Relaxed structures: CuZn

In CuZn, every Cu atom was replaced by Ag or Au. Each began in the structure of CuZn, and the atoms and the lattice relaxed within its symmetry.

AgZn (R-3m), relaxed in PBEsol (VASP):
{"group": "R-3m", "cell": {"a": 2.84, "c": 13.217}, "sites": [["Ag", "3a", 0, 0, 0], ["Zn", "3b", 0, 0, 0.5]]}

AgZn (R-3m), held on the lattice of CuZn, relaxed in PBEsol (VASP):
{"group": "R-3m", "cell": {"a": 2.63, "c": 12.449}, "sites": [["Ag", "3a", 0, 0, 0], ["Zn", "3b", 0, 0, 0.5]]}
